Relaxed structures: Cd3Hg3SSe5

One point defect at a time was put into Cd3Hg3SSe5: S-on-Hg antisite (site 2 of 3); S-on-Se antisite (site 1 of 5); S interstitial. The perfect cell has 36 atoms. Its lattice was held, and the atoms relaxed.

Cd3Hg3SSe5 (P3m1), relaxed in r2SCAN (VASP):
{"group": "P3m1", "cell": {"a": 4.331, "c": 21.215}, "sites": [["Cd", "1b", "1/3", "2/3", 0.1698], ["Cd", "1b", "1/3", "2/3", 0.4945], ["Cd", "1c", "2/3", "1/3", 0.6621], ["Hg", "1b", "1/3", "2/3", 0.8317], ["Hg", "1c", "2/3", "1/3", 0.0019], ["Hg", "1c", "2/3", "1/3", 0.3398], ["S", "1c", "2/3", "1/3", 0.4613], ["Se", "1b", "1/3", "2/3", 0.2957], ["Se", "1b", "1/3", "2/3", 0.6205], ["Se", "1b", "1/3", "2/3", 0.9581], ["Se", "1c", "2/3", "1/3", 0.1284], ["Se", "1c", "2/3", "1/3", 0.7879]]}

A neutral S-on-Hg antisite (site 2 of 3) in Cd3Hg3SSe5 (P3m1), 36-atom cell, relaxed in r2SCAN (VASP):
{"group": "P31m", "cell": {"a": 7.502, "c": 21.215}, "sites": [["Cd", "1a", 0, 0, 0.1722], ["Cd", "1a", 0, 0, 0.4934], ["Cd", "2b", "1/3", "2/3", 0.1706], ["Cd", "2b", "1/3", "2/3", 0.4936], ["Cd", "3c", 0, 0.6664, 0.6601], ["Hg", "2b", "1/3", "2/3", 0.8441], ["Hg", "3c", 0, 0.6656, 0.3399], ["Hg", "3c", 0, 0.6927, 0.0046], ["S", "1a", 0, 0, 0.7927], ["S", "3c", 0, 0.6662, 0.4614], ["Se", "1a", 0, 0, 0.2977], ["Se", "1a", 0, 0, 0.6189], ["Se", "1a", 0, 0, 0.9496], ["Se", "2b", "1/3", "2/3", 0.2963], ["Se", "2b", "1/3", "2/3", 0.6196], ["Se", "2b", "1/3", "2/3", 0.9662], ["Se", "3c", 0, 0.6673, 0.1307], ["Se", "3c", 0, 0.669, 0.7866]]}

A neutral S-on-Hg antisite (site 2 of 3) in Cd3Hg3SSe5 (P3m1), 36-atom cell, relaxed in PBEsol (VASP):
{"group": "P31m", "cell": {"a": 7.442, "c": 21.064}, "sites": [["Cd", "1a", 0, 0, 0.1723], ["Cd", "1a", 0, 0, 0.4941], ["Cd", "2b", "1/3", "2/3", 0.1705], ["Cd", "2b", "1/3", "2/3", 0.4936], ["Cd", "3c", 0, 0.6657, 0.6605], ["Hg", "2b", "1/3", "2/3", 0.8438], ["Hg", "3c", 0, 0.6657, 0.34], ["Hg", "3c", 0, 0.6923, 0.0042], ["S", "1a", 0, 0, 0.7934], ["S", "3c", 0, 0.6665, 0.4615], ["Se", "1a", 0, 0, 0.2977], ["Se", "1a", 0, 0, 0.6198], ["Se", "1a", 0, 0, 0.9482], ["Se", "2b", "1/3", "2/3", 0.2963], ["Se", "2b", "1/3", "2/3", 0.6196], ["Se", "2b", "1/3", "2/3", 0.9662], ["Se", "3c", 0, 0.6675, 0.1302], ["Se", "3c", 0, 0.6685, 0.7869]]}

A neutral S-on-Se antisite (site 1 of 5) in Cd3Hg3SSe5 (P3m1), 36-atom cell, relaxed in r2SCAN (VASP):
{"group": "P31m", "cell": {"a": 7.502, "c": 21.215}, "sites": [["Cd", "1a", 0, 0, 0.175], ["Cd", "1a", 0, 0, 0.495], ["Cd", "2b", "1/3", "2/3", 0.17], ["Cd", "2b", "1/3", "2/3", 0.4926], ["Cd", "3c", 0, 0.6651, 0.6618], ["Hg", "1a", 0, 0, 0.8288], ["Hg", "2b", "1/3", "2/3", 0.8337], ["Hg", "3c", 0, 0.6704, 0.003], ["Hg", "3c", 0, 0.676, 0.3377], ["S", "1a", 0, 0, 0.2963], ["S", "3c", 0, 0.6683, 0.4597], ["Se", "1a", 0, 0, 0.621], ["Se", "1a", 0, 0, 0.9566], ["Se", "2b", "1/3", "2/3", 0.2961], ["Se", "2b", "1/3", "2/3", 0.619], ["Se", "2b", "1/3", "2/3", 0.9598], ["Se", "3c", 0, 0.6643, 0.7879], ["Se", "3c", 0, 0.6694, 0.1298]]}

A neutral S-on-Se antisite (site 1 of 5) in Cd3Hg3SSe5 (P3m1), 36-atom cell, relaxed in PBEsol (VASP):
{"group": "P31m", "cell": {"a": 7.442, "c": 21.064}, "sites": [["Cd", "1a", 0, 0, 0.1753], ["Cd", "1a", 0, 0, 0.495], ["Cd", "2b", "1/3", "2/3", 0.1706], ["Cd", "2b", "1/3", "2/3", 0.4924], ["Cd", "3c", 0, 0.6651, 0.6617], ["Hg", "1a", 0, 0, 0.8301], ["Hg", "2b", "1/3", "2/3", 0.8331], ["Hg", "3c", 0, 0.6691, 0.0033], ["Hg", "3c", 0, 0.6765, 0.3377], ["S", "1a", 0, 0, 0.2962], ["S", "3c", 0, 0.6684, 0.4596], ["Se", "1a", 0, 0, 0.6209], ["Se", "1a", 0, 0, 0.9571], ["Se", "2b", "1/3", "2/3", 0.2963], ["Se", "2b", "1/3", "2/3", 0.6189], ["Se", "2b", "1/3", "2/3", 0.9593], ["Se", "3c", 0, 0.6651, 0.7879], ["Se", "3c", 0, 0.6693, 0.1297]]}

A neutral S interstitial in Cd3Hg3SSe5 (P3m1), 36-atom cell, relaxed in r2SCAN (VASP):
37
Lattice="0 7.5017 0 -6.4967 -3.7509 0 0 0 21.2153" pbc="T T T"
Hg -2.328 -1.009 0.294
Hg -4.384 3.097 0.491
Se -6.444 -1.176 2.604
Se -2.171 -1.166 2.897
Se -4.287 2.595 2.999
Cd -0.003 4.999 3.617
Cd -2.017 1.364 3.679
Cd -4.383 -2.354 3.764
Se -6.493 1.237 6.277
Se -2.137 1.285 6.327
Se -4.354 -2.457 6.39
Hg -2.129 -1.23 7.206
Hg -4.345 2.505 7.201
Hg -0.02 2.551 7.343
S -4.342 2.437 9.776
S -2.147 6.183 9.773
S -6.493 -1.301 9.873
Cd -2.187 1.175 10.455
Cd -4.3 4.931 10.477
Cd -6.496 1.212 10.55
Se -2.187 1.107 13.099
Se -4.296 4.89 13.132
Se -0.005 4.889 13.205
Cd -0.013 2.336 13.933
Cd -4.296 2.401 14.013
Cd -2.171 6.158 14.088
Se -0.069 2.033 16.586
Se -4.366 2.231 16.643
Se -2.202 6.131 16.746
Hg -0.16 4.564 17.162
Hg -4.301 4.688 17.549
Hg -2.259 1.115 17.878
S -5.804 0.662 19.653
Se -4.211 -2.245 20.229
Se -0.052 6.419 20.154
Se -2.452 1.526 20.477
Hg -0.14 2.483 21.073

A neutral S interstitial in Cd3Hg3SSe5 (P3m1), 36-atom cell, relaxed in PBEsol (VASP):
37
Lattice="0 7.4416 0 -6.4446 -3.7208 0 0 0 21.064" pbc="T T T"
Hg -2.281 -0.944 0.317
Hg -4.368 3.127 0.464
Se -6.423 -1.172 2.564
Se -2.182 -1.163 2.89
Se -4.279 2.569 2.951
Cd -0.021 4.948 3.59
Cd -4.389 -2.348 3.73
Cd -2.025 1.356 3.652
Se -0.002 4.944 6.23
Se -4.329 -2.443 6.339
Se -2.132 1.274 6.28
Hg -2.122 -1.224 7.148
Hg -4.32 2.483 7.161
Hg -0.026 2.522 7.289
S -4.307 2.417 9.711
S -2.132 6.134 9.697
S -6.443 -1.292 9.803
Cd -2.169 1.161 10.388
Cd -4.267 4.893 10.405
Cd -0.003 4.922 10.472
Se -2.159 1.088 13.016
Se -4.246 4.851 13.042
Se -6.439 1.127 13.109
Cd -0.001 2.316 13.835
Cd -4.254 2.38 13.912
Cd -2.137 6.098 14.011
Se -0.047 1.99 16.467
Se -4.297 2.196 16.526
Se -2.148 6.015 16.646
Hg -0.072 4.495 17.083
Hg -4.265 4.628 17.462
Hg -2.21 1.032 17.72
S -5.707 0.693 19.559
Se -0.071 6.441 19.961
Se -4.188 -2.151 20.079
Se -2.475 1.537 20.297
Hg -0.179 2.479 20.898
